Crystal record: LiYRhSb (F-43m)

This crystal was derived from LiScRhSb (F-43m) by replacing Sc by Y.

The geometry is from r2SCAN (our DFT code, 500 eV cutoff) under symmetry constraints. Single-point runs followed with RPA@r2SCAN (VASP). Values from the hybrid HSE06 (our DFT code) and PBEsol (our DFT code) follow a separate relaxation.

Computing times, on virtual CPUs of a shared AMD EPYC server
Method | k-points | One run
r2SCAN (our DFT code) | 9×9×9 | 31 s on 1 CPU
PBEsol (our DFT code) | 9×9×9 | 18 s on 1 CPU
r2SCAN+rVV10 (VASP) | 9×9×9 | not given
r2SCAN+SOC (VASP) | 9×9×9 | not given
HSE06 (our DFT code) | 9×9×9 | 2.2 min on 4 CPUs
HISS (our DFT code) | 9×9×9 | 2.3 min on 4 CPUs
HSE06 (VASP) | 8×8×8 | not given
RPA@r2SCAN (VASP) | n/a | not given
One run is the wall time to compute the 4-atom cell from scratch, at fixed geometry with those k-points, plus any analysis of its bands, orbitals and charges, which differs between methods. HSE06 (VASP) takes its exact exchange from every second k-point along each axis. The RPA's time for a cell covers about twenty starts of its program, on the primitive cell and several k-meshes, which count as one run.

Spin-orbit coupling is left out of the properties listed below, though the crystal holds Sb. The RPA's numerical error is about 5 meV per atom in a crystal with a clear gap and 15 in one without, or at times three times that, so it doesn't resolve smaller differences.

Cubic, F-43m (No. 216), with a = 6.621 Å
Li 4a (0, 0, 0)
Y 4c (1/4, 1/4, 1/4)
Rh 4b (0, 0, 1/2)
Sb 4d (1/4, 1/4, 3/4)

Property | r2SCAN | HSE06 | PBEsol | RPA@r2SCAN
Band gap (eV) | 0.86 | 1.03 | 0.84 | n/a
Formation energy (eV/atom) | −0.930 | −1.052 | −0.871 | −0.890
Volume per atom (Å³) | 18.14 | 17.91 | 17.66 | n/a
Bulk modulus (GPa) | 104 | n/a | 107 | n/a
Harmonic-mean electron mass (m_e) | 0.371 | 0.331 | 0.394 | n/a
Harmonic-mean hole mass (m_e) | 0.26 | 0.24 | 0.31 | n/a
Shear modulus (GPa) | 54 | n/a | 56 | n/a
Debye temperature from elasticity (K) | 342 | n/a | 348 | n/a
Highest TO phonon at Γ (cm⁻¹) | n/a | 342 | 344 | n/a

In r2SCAN the gap is indirect; the valence edge is mainly Y d; the conduction edge is mainly Rh d and Sb p. The machine-learned potential SevenNet-0 disagrees on the shear modulus, giving 22 GPa.

At 0 K, PBEsol finds no imaginary vibration at the zone centre, though the machine-learned potential SevenNet-0 finds it unstable, with imaginary vibration in a supercell of 32 atoms (down to 26i cm⁻¹).